Relaxed structures: Ca2SiO4

The amount of Se in Ca2SiO4 was varied, by putting it in place of one O atom (next to 2 Si) in cells of 63, 35 and 14 atoms. In each cell the atoms and the lattice relaxed.

Ca2SiO4 (I4/mmm), relaxed in r2SCAN+D4:
{"group": "I4/mmm", "cell": {"a": 3.558, "c": 11.614}, "sites": [["Ca", "4e", 0, 0, 0.3537], ["O", "4c", 0, 0.5, 0], ["O", "4e", 0, 0, 0.1556], ["Si", "2a", 0, 0, 0]]}

Se substituting for O (next to 2 Si) in Ca2SiO4 (I4/mmm), 2.78% Se, relaxed in HSE06:
{"group": "Immm", "cell": {"a": 10.774, "b": 11.174, "c": 11.578}, "sites": [["Ca", "4j", 0, 0.5, 0.3589], ["Ca", "8l", 0, 0.1689, 0.3523], ["Ca", "8m", 0.1866, 0, 0.1509], ["Ca", "16o", 0.1677, 0.3379, 0.1467], ["O", "2c", 0, 0, 0.5], ["O", "4e", 0.1723, 0.5, 0.5], ["O", "4f", 0.1707, 0.5, 0], ["O", "4g", 0, 0.3481, 0], ["O", "4h", 0, 0.3366, 0.5], ["O", "4j", 0, 0.5, 0.1569], ["O", "8l", 0, 0.1958, 0.155], ["O", "8m", 0.1653, 0, 0.3447], ["O", "8n", 0.1584, 0.1645, 0.5], ["O", "8n", 0.1688, 0.1877, 0], ["O", "16o", 0.167, 0.3336, 0.3466], ["Se", "2a", 0, 0, 0], ["Si", "2d", 0, 0.5, 0], ["Si", "4f", 0.1628, 0, 0.5], ["Si", "4g", 0, 0.1981, 0], ["Si", "8n", 0.1675, 0.3269, 0.5]]}

Se substituting for O (next to 2 Si) in Ca2SiO4 (I4/mmm), 2.78% Se, relaxed in PBEsol:
{"group": "Immm", "cell": {"a": 10.763, "b": 11.157, "c": 11.543}, "sites": [["Ca", "4j", 0, 0.5, 0.3579], ["Ca", "8l", 0, 0.169, 0.3521], ["Ca", "8m", 0.1862, 0, 0.1513], ["Ca", "16o", 0.1676, 0.3378, 0.1471], ["O", "2c", 0, 0, 0.5], ["O", "4e", 0.1725, 0.5, 0.5], ["O", "4f", 0.1704, 0.5, 0], ["O", "4g", 0, 0.3478, 0], ["O", "4h", 0, 0.3373, 0.5], ["O", "4j", 0, 0.5, 0.1581], ["O", "8l", 0, 0.1955, 0.1564], ["O", "8m", 0.1654, 0, 0.3438], ["O", "8n", 0.1583, 0.1648, 0.5], ["O", "8n", 0.1686, 0.1874, 0], ["O", "16o", 0.1671, 0.334, 0.3454], ["Se", "2a", 0, 0, 0], ["Si", "2d", 0, 0.5, 0], ["Si", "4f", 0.163, 0, 0.5], ["Si", "4g", 0, 0.1976, 0], ["Si", "8n", 0.1675, 0.3277, 0.5]]}

Se substituting for O (next to 2 Si) in Ca2SiO4 (I4/mmm), 2.78% Se, relaxed in r2SCAN:
{"group": "Immm", "cell": {"a": 10.767, "b": 11.164, "c": 11.602}, "sites": [["Ca", "4j", 0, 0.5, 0.3584], ["Ca", "8l", 0, 0.1689, 0.3521], ["Ca", "8m", 0.1859, 0, 0.1512], ["Ca", "16o", 0.1679, 0.3379, 0.1471], ["O", "2c", 0, 0, 0.5], ["O", "4e", 0.1725, 0.5, 0.5], ["O", "4f", 0.1706, 0.5, 0], ["O", "4g", 0, 0.3479, 0], ["O", "4h", 0, 0.3368, 0.5], ["O", "4j", 0, 0.5, 0.1573], ["O", "8l", 0, 0.1954, 0.1555], ["O", "8m", 0.1652, 0, 0.3445], ["O", "8n", 0.1585, 0.1645, 0.5], ["O", "8n", 0.1688, 0.1877, 0], ["O", "16o", 0.167, 0.3336, 0.3463], ["Se", "2a", 0, 0, 0], ["Si", "2d", 0, 0.5, 0], ["Si", "4f", 0.1627, 0, 0.5], ["Si", "4g", 0, 0.1979, 0], ["Si", "8n", 0.1676, 0.3271, 0.5]]}

Se substituting for O (next to 2 Si) in Ca2SiO4 (I4/mmm), 2.78% Se, relaxed in r2SCAN+D4:
{"group": "Immm", "cell": {"a": 10.738, "b": 11.131, "c": 11.581}, "sites": [["Ca", "4j", 0, 0.5, 0.3581], ["Ca", "8l", 0, 0.1689, 0.352], ["Ca", "8m", 0.1857, 0, 0.1514], ["Ca", "16o", 0.168, 0.3379, 0.1472], ["O", "2c", 0, 0, 0.5], ["O", "4e", 0.1726, 0.5, 0.5], ["O", "4f", 0.1705, 0.5, 0], ["O", "4g", 0, 0.3478, 0], ["O", "4h", 0, 0.3369, 0.5], ["O", "4j", 0, 0.5, 0.1575], ["O", "8l", 0, 0.1951, 0.1558], ["O", "8m", 0.1652, 0, 0.3443], ["O", "8n", 0.1586, 0.1646, 0.5], ["O", "8n", 0.1687, 0.1875, 0], ["O", "16o", 0.167, 0.3336, 0.346], ["Se", "2a", 0, 0, 0], ["Si", "2d", 0, 0.5, 0], ["Si", "4f", 0.1628, 0, 0.5], ["Si", "4g", 0, 0.1977, 0], ["Si", "8n", 0.1675, 0.3274, 0.5]]}

Se substituting for O (next to 2 Si) in Ca2SiO4 (I4/mmm), 5% Se, relaxed in HSE06:
35
Lattice="-7.4238 -3.7752 0.0005 -3.7106 7.5467 -0.0001 -1.8564 -5.6608 -5.7376" pbc="T T T"
O -5.619 -7.536 -5.71
O -3.771 -5.793 -5.683
Si -5.582 -5.656 -5.698
O -7.392 -5.524 -5.685
O -5.543 -3.781 -5.71
Si -9.298 -1.912 -5.633
Si -5.576 -1.86 -5.632
O -7.436 -1.886 -5.514
O -9.193 -3.691 -5.394
O -5.681 -0.08 -5.394
Ca -3.647 -3.824 -4.19
Ca -11.226 0.053 -4.191
Ca -3.726 0.003 -4.093
O -9.352 -5.825 -4.042
O -5.582 -5.657 -3.951
Ca -7.279 -3.781 -3.956
Ca -7.597 0.011 -3.957
O -5.52 2.054 -4.042
O -5.43 -2.074 -3.917
O -9.442 -1.698 -3.917
Ca -5.014 -1.958 -1.8
O -3.724 0.003 -1.764
Ca -2.434 1.964 -1.801
O -7.487 -4.392 -1.736
O -7.389 0.62 -1.737
Ca -9.293 1.888 -1.682
O -7.292 3.741 -1.68
O -3.868 3.81 -1.68
Ca -1.827 -2.01 -1.616
Ca -5.624 2.013 -1.617
Se -7.437 -1.886 -0.85
O -9.344 0.185 -0.058
O -9.239 3.591 -0.059
Si -7.385 0.276 -0.013
Si -3.779 7.274 -0.013

Se substituting for O (next to 2 Si) in Ca2SiO4 (I4/mmm), 5% Se, relaxed in PBEsol:
35
Lattice="-7.4036 -3.7627 0 -3.703 7.5267 0 -1.8503 -5.6447 -5.7247" pbc="T T T"
O -5.599 -7.523 -5.697
O -3.76 -5.772 -5.669
Si -5.566 -5.642 -5.685
O -7.372 -5.512 -5.67
O -5.533 -3.761 -5.697
Si -9.27 -1.895 -5.624
Si -5.565 -1.86 -5.624
O -7.417 -1.878 -5.511
O -9.169 -3.678 -5.378
O -5.665 -0.078 -5.378
Ca -3.635 -3.818 -4.166
Ca -11.199 0.062 -4.165
Ca -3.715 0.003 -4.076
O -9.329 -5.813 -4.01
O -5.505 2.057 -4.01
O -5.566 -5.643 -3.929
Ca -7.262 -3.773 -3.947
O -5.418 -2.067 -3.898
O -9.417 -1.689 -3.898
Ca -7.572 0.016 -3.946
O -7.464 -4.375 -1.752
Ca -5.003 -1.95 -1.799
O -3.715 0.003 -1.773
O -7.371 0.618 -1.752
Ca -2.429 1.956 -1.798
Ca -9.269 1.885 -1.684
O -7.283 3.727 -1.696
O -3.851 3.806 -1.696
Ca -1.818 -1.997 -1.622
Ca -5.614 2.004 -1.622
Se -7.418 -1.878 -0.858
O -9.307 0.188 -0.056
O -9.23 3.583 -0.057
Si -7.382 0.269 -0.011
Si -3.752 7.264 -0.011

Se substituting for O (next to 2 Si) in Ca2SiO4 (I4/mmm), 5% Se, relaxed in r2SCAN:
35
Lattice="-7.4079 -3.774 0.0001 -3.7037 7.5464 -0.0001 -1.8521 -5.6601 -5.7473" pbc="T T T"
O -5.609 -7.541 -5.717
O -3.765 -5.794 -5.694
Si -5.57 -5.659 -5.704
O -7.374 -5.52 -5.691
O -5.529 -3.77 -5.717
Si -9.277 -1.909 -5.648
Si -5.566 -1.861 -5.648
O -7.422 -1.884 -5.547
O -9.176 -3.688 -5.42
O -5.666 -0.081 -5.423
Ca -3.645 -3.828 -4.179
Ca -11.197 0.058 -4.18
Ca -3.719 0.003 -4.092
O -9.331 -5.807 -4.034
O -5.567 -5.656 -3.954
Ca -7.278 -3.777 -3.962
Ca -7.564 0.008 -3.962
O -5.513 2.036 -4.035
O -5.436 -2.056 -3.923
O -9.407 -1.71 -3.923
Ca -5.014 -1.953 -1.806
O -3.719 0.004 -1.767
Ca -2.42 1.958 -1.806
O -7.469 -4.379 -1.748
O -7.373 0.61 -1.747
Ca -9.274 1.888 -1.688
O -7.29 3.738 -1.698
O -3.847 3.814 -1.699
Ca -1.827 -2.003 -1.627
Ca -5.607 2.006 -1.626
Se -7.421 -1.885 -0.829
O -9.226 3.591 -0.05
O -9.319 0.187 -0.05
Si -7.377 0.278 -0.01
Si -3.765 7.274 -0.012

Se substituting for O (next to 2 Si) in Ca2SiO4 (I4/mmm), 5% Se, relaxed in r2SCAN+D4:
35
Lattice="-7.3904 -3.7638 -0.0005 -3.6935 7.5232 0.0006 -1.8485 -5.6441 -5.735" pbc="T T T"
O -5.594 -7.522 -5.705
O -3.757 -5.777 -5.676
Si -5.557 -5.644 -5.691
O -7.357 -5.507 -5.683
O -5.519 -3.762 -5.704
Si -9.254 -1.902 -5.638
Si -5.553 -1.859 -5.637
O -7.403 -1.88 -5.539
O -9.155 -3.679 -5.413
O -5.651 -0.081 -5.411
Ca -3.64 -3.82 -4.164
Ca -11.169 0.058 -4.164
Ca -3.708 0.003 -4.081
O -9.306 -5.789 -4.021
Ca -7.265 -3.765 -3.952
Ca -7.543 0.003 -3.951
O -5.497 2.03 -4.019
O -5.56 -5.644 -3.941
O -5.427 -2.052 -3.911
O -9.382 -1.71 -3.912
Ca -5.004 -1.948 -1.802
O -3.706 0 -1.767
Ca -2.413 1.95 -1.802
O -7.455 -4.364 -1.748
O -7.355 0.605 -1.748
Ca -9.251 1.882 -1.683
O -7.272 3.725 -1.701
O -3.836 3.803 -1.7
Ca -1.824 -1.995 -1.627
Ca -5.592 1.999 -1.626
Se -7.404 -1.879 -0.827
O -9.202 3.584 -0.051
O -9.297 0.182 -0.048
Si -7.357 0.274 -0.011
Si -3.755 7.254 -0.01
